Crystal record: MgAl4HfN6 (Cm)

MgAl4HfN6 was built from MgAl4ZrN6 (Cm; itself made from YAl2N3 by substitution) by replacing Zr by Hf.

The geometry is from PBEsol (VASP, 520 eV cutoff) under symmetry constraints. Single-point runs followed with the hybrid PBE0@PBE (GPAW). Values from the machine-learned potential PET-OMAD-S follow a separate relaxation.

Computing times, on virtual CPUs of a shared server
Method | k-points | One run
PBEsol (VASP) | 5×5×5 | not given
TPSS (VASP) | 5×5×5 | not given
PBE0@PBE (GPAW) | 3×3×3 | 2.8 min on 2 CPUs
PET-OMAD-S | n/a | under 1 s on 1 CPU
One run is the wall time to compute the 12-atom cell from scratch, at fixed geometry with those k-points, plus any analysis of its bands, orbitals and charges, which differs between methods.

The PBE0@PBE k-mesh misses a band edge, which was reached by a step of 0.23 eV along the PBEsol bands. In PBEsol, the valence edge lies off the points of symmetry and was only roughly located, which at times puts the hole mass 10% or more off. A review of the runs doubts the harmonic-mean hole mass from PBEsol (VASP), as the k-points may have missed a band edge, or a crossing of bands.

The crystal is monoclinic, Cm (No. 8), with a = 5.617 Å, b = 9.752 Å, c = 5.006 Å, β = 90.1°. Its sites are N 4b (0.153, 0.181, 0.867), 4b (0.344, 0.322, 0.368), 2a (0.694, 0, 0.891), 2a (0.314, 0, 0.403); Mg 2a (0.319, 0, 0.975); Al 4b (0.166, 0.169, 0.495), 4b (0.339, 0.327, 0.983); Hf 2a (0.671, 0, 0.481). Hf has 4 N at 2.04 to 2.07 Å; Mg has 4 N at 2.07 to 2.15 Å; Al has 4 N at 1.86 to 1.93 Å.

At 0 K, PET-OMAD-S finds no imaginary vibration in a supercell of 24 atoms.

Property | Method and value
Band gap (eV) | PBEsol gives 3.61, PBE0@PBE gives 5.76
Formation energy (eV/atom) | PBEsol gives −1.456, PET-OMAD-S gives −1.433
Volume per atom (Å³) | PBEsol gives 11.43, PET-OMAD-S gives 11.44
Bulk modulus (GPa) | PET-OMAD-S gives 172
Harmonic-mean hole mass (m_e) | PBEsol gives 1.63

In PBEsol the gap is indirect; the valence edge is mainly N p.